Relaxed structures: Mg5LaY2

One point defect at a time was put into Mg5LaY2: Y vacancy; La-on-Y antisite; B interstitial. The perfect cell has 40 atoms. Its lattice was held, and the atoms relaxed.

A neutral Y vacancy in Mg5LaY2 (I4/mmm), 40-atom cell, relaxed in r2SCAN:
{"group": "I4", "cell": {"a": 11.929, "c": 15.28}, "sites": [["La", "2a", 0, 0, 0.1954], ["La", "8c", 0.1029, 0.2974, 0.6994], ["Mg", "2a", 0, 0, 0.7071], ["Mg", "4b", 0, 0.5, 0.0813], ["Mg", "4b", 0, 0.5, 0.3184], ["Mg", "8c", 0.0876, 0.8226, 0.5628], ["Mg", "8c", 0.0956, 0.8019, 0.8254], ["Mg", "8c", 0.096, 0.7993, 0.0761], ["Mg", "8c", 0.0972, 0.8064, 0.3298], ["Mg", "8c", 0.1033, 0.2992, 0.2014], ["Y", "2a", 0, 0, 0.9425], ["Y", "8c", 0.102, 0.3106, 0.4392], ["Y", "8c", 0.1063, 0.3023, 0.9649]]}

A neutral Y vacancy in Mg5LaY2 (I4/mmm), 40-atom cell, relaxed in PBEsol:
{"group": "I4", "cell": {"a": 11.795, "c": 15.099}, "sites": [["La", "2a", 0, 0, 0.1939], ["La", "8c", 0.1032, 0.2975, 0.6998], ["Mg", "2a", 0, 0, 0.7079], ["Mg", "4b", 0, 0.5, 0.0808], ["Mg", "4b", 0, 0.5, 0.319], ["Mg", "8c", 0.0877, 0.8224, 0.5628], ["Mg", "8c", 0.0954, 0.8017, 0.8261], ["Mg", "8c", 0.0963, 0.7986, 0.0751], ["Mg", "8c", 0.0964, 0.8081, 0.3305], ["Mg", "8c", 0.1039, 0.2992, 0.201], ["Y", "2a", 0, 0, 0.9438], ["Y", "8c", 0.102, 0.311, 0.4399], ["Y", "8c", 0.1066, 0.3027, 0.9636]]}

A neutral La-on-Y antisite in Mg5LaY2 (I4/mmm), 40-atom cell, relaxed in r2SCAN:
{"group": "I4", "cell": {"a": 11.929, "c": 15.28}, "sites": [["La", "2a", 0, 0, 0.1979], ["La", "2a", 0, 0, 0.4658], ["La", "8c", 0.099, 0.2995, 0.6993], ["Mg", "2a", 0, 0, 0.7023], ["Mg", "4b", 0, 0.5, 0.0767], ["Mg", "4b", 0, 0.5, 0.3226], ["Mg", "8c", 0.0984, 0.2995, 0.2], ["Mg", "8c", 0.1005, 0.7994, 0.0766], ["Mg", "8c", 0.1005, 0.7997, 0.8231], ["Mg", "8c", 0.1011, 0.7983, 0.3206], ["Mg", "8c", 0.1026, 0.7956, 0.5796], ["Y", "2a", 0, 0, 0.9395], ["Y", "8c", 0.0994, 0.2998, 0.439], ["Y", "8c", 0.1005, 0.3003, 0.9606]]}

A neutral La-on-Y antisite in Mg5LaY2 (I4/mmm), 40-atom cell, relaxed in PBEsol:
{"group": "I4", "cell": {"a": 11.795, "c": 15.099}, "sites": [["La", "2a", 0, 0, 0.1976], ["La", "2a", 0, 0, 0.4638], ["La", "8c", 0.0992, 0.2998, 0.6996], ["Mg", "2a", 0, 0, 0.7015], ["Mg", "4b", 0, 0.5, 0.076], ["Mg", "4b", 0, 0.5, 0.3236], ["Mg", "8c", 0.0984, 0.2995, 0.2001], ["Mg", "8c", 0.1005, 0.7997, 0.824], ["Mg", "8c", 0.1005, 0.7994, 0.0757], ["Mg", "8c", 0.101, 0.7987, 0.3217], ["Mg", "8c", 0.1024, 0.7959, 0.5786], ["Y", "2a", 0, 0, 0.9405], ["Y", "8c", 0.0993, 0.2997, 0.4402], ["Y", "8c", 0.1003, 0.3003, 0.9596]]}

A neutral B interstitial in Mg5LaY2 (I4/mmm), 40-atom cell, relaxed in r2SCAN:
{"group": "I-4", "cell": {"a": 11.929, "c": 15.28}, "sites": [["B", "2a", 0, 0, 0], ["La", "2d", 0, 0.5, 0.75], ["La", "8g", 0.1014, 0.7951, 0.26], ["Mg", "2c", 0, 0.5, 0.25], ["Mg", "4e", 0, 0, 0.1464], ["Mg", "4e", 0, 0, 0.3777], ["Mg", "8g", 0.0919, 0.299, 0.129], ["Mg", "8g", 0.1004, 0.7991, 0.7463], ["Mg", "8g", 0.1008, 0.3036, 0.6239], ["Mg", "8g", 0.1012, 0.2988, 0.8697], ["Mg", "8g", 0.1073, 0.3032, 0.375], ["Y", "4f", 0, 0.5, 0.0112], ["Y", "8g", 0.0966, 0.8105, 0.9878], ["Y", "8g", 0.1008, 0.7949, 0.5091]]}

A neutral B interstitial in Mg5LaY2 (I4/mmm), 40-atom cell, relaxed in PBEsol:
{"group": "I-4", "cell": {"a": 11.795, "c": 15.099}, "sites": [["B", "2a", 0, 0, 0], ["La", "2d", 0, 0.5, 0.75], ["La", "8g", 0.102, 0.7947, 0.2602], ["Mg", "2c", 0, 0.5, 0.25], ["Mg", "4e", 0, 0, 0.1477], ["Mg", "4e", 0, 0, 0.3783], ["Mg", "8g", 0.0911, 0.2985, 0.1283], ["Mg", "8g", 0.1006, 0.3036, 0.6233], ["Mg", "8g", 0.1006, 0.7989, 0.746], ["Mg", "8g", 0.1009, 0.2983, 0.8705], ["Mg", "8g", 0.1073, 0.303, 0.3758], ["Y", "4f", 0, 0.5, 0.0103], ["Y", "8g", 0.0968, 0.8103, 0.9881], ["Y", "8g", 0.1009, 0.7947, 0.5079]]}
